Crystal record: MoNbAl4 (P2)

MoNbAl4 was built from TaWAl4 (P2; itself made from TaSi2 by substitution) by replacing W by Nb, then replacing Ta by Mo.

Method
We optimised the atoms and lattice with plane-wave PBE in our DFT code, keeping the symmetry. For comparison we relaxed it with the machine-learned potential PET-MAD-S 1.6.

Computing times, on virtual CPUs of a shared Intel Xeon (Granite Rapids) server
Method | k-points | One run
PBE (our DFT code) | 7×5×4 | 3.7 min on 1 CPU
SCAN (VASP) | 7×5×4 | not given
PET-MAD-S 1.6 | n/a | under 1 s on 1 CPU
One run is the wall time to compute the 18-atom cell from scratch, at fixed geometry with those k-points, plus any analysis of its bands, orbitals and charges, which differs between methods.

A machine-learned potential finds that this structure, once disturbed, distorts and gains at least 36 meV per atom. The density of states is a broadened average over interpolated bands, and can be 20% or more from the value at the Fermi level itself.

Properties
Method | Formation energy (eV/atom) | Volume per atom (Å³) | Density of states within 0.4 eV of E_F (states/eV per atom)
PBE | −0.151 | 16.21 | 0.77
PET-MAD-S 1.6 | −0.215 | 15.91 | n/a

It has no band gap in PBE, and the states at the Fermi level are mainly Nb d and Mo d.

Stability
At 0 K, PET-MAD-S 1.6 finds it unstable, with imaginary vibration at the zone centre (down to 93i cm⁻¹).

Structure
The crystal is monoclinic (P2). Its primitive cell in extended XYZ format, in Å:
18
Lattice="4.941 0 -0.0005 0 6.9206 0 -0.0014 0 8.5354" pbc="T T T"
Al 4.898 0.006 2.878
Al 2.453 2.478 5.811
Al 1.262 4.741 3.635
Al 0.041 0.006 5.657
Al 2.486 2.478 2.724
Al 3.677 4.741 4.9
Al 2.468 6.863 7.09
Al 4.868 2.244 1.348
Al 3.616 4.426 7.793
Al 2.472 6.863 1.445
Al 0.071 2.244 7.186
Al 1.324 4.426 0.742
Mo 1.137 4.664 6.466
Mo 3.803 4.664 2.069
Mo 2.47 2.159 0
Nb -0.001 2.329 4.268
Nb 2.47 0.247 4.267
Nb 0 6.705 0